Relaxed structures: ScCu2InO4

In ScCu2InO4, every Sc atom was replaced by Al or Y. Each began in the structure of ScCu2InO4, and the atoms and the lattice relaxed within its symmetry.

AlCu2InO4 (P-3m1), held on the lattice of ScCu2InO4, relaxed in PBEsol (VASP):
{"group": "P-3m1", "cell": {"a": 3.256, "c": 11.443}, "sites": [["Al", "1a", 0, 0, 0], ["Cu", "2d", "1/3", "2/3", 0.7607], ["In", "1b", 0, 0, 0.5], ["O", "2d", "1/3", "2/3", 0.5983], ["O", "2d", "1/3", "2/3", 0.9233]]}
